Relaxed structures: TiRh3

In TiRh3, a fraction x of the Ti atoms was replaced by Ta. Every composition used one cell of 8 atoms with 2 of these sites, and the atoms and the lattice relaxed.

TaTiRh6 (Fm-3m), relaxed in LDA (GPAW):
{"group": "Fm-3m", "cell": {"a": 7.603}, "sites": [["Rh", "24d", 0, 0.25, 0.25], ["Ta", "4a", 0, 0, 0], ["Ti", "4b", 0, 0, 0.5]]}

TaRh3 (Pm-3m), relaxed in LDA (GPAW):
{"group": "Pm-3m", "cell": {"a": 3.825}, "sites": [["Rh", "3c", 0, 0.5, 0.5], ["Ta", "1a", 0, 0, 0]]}
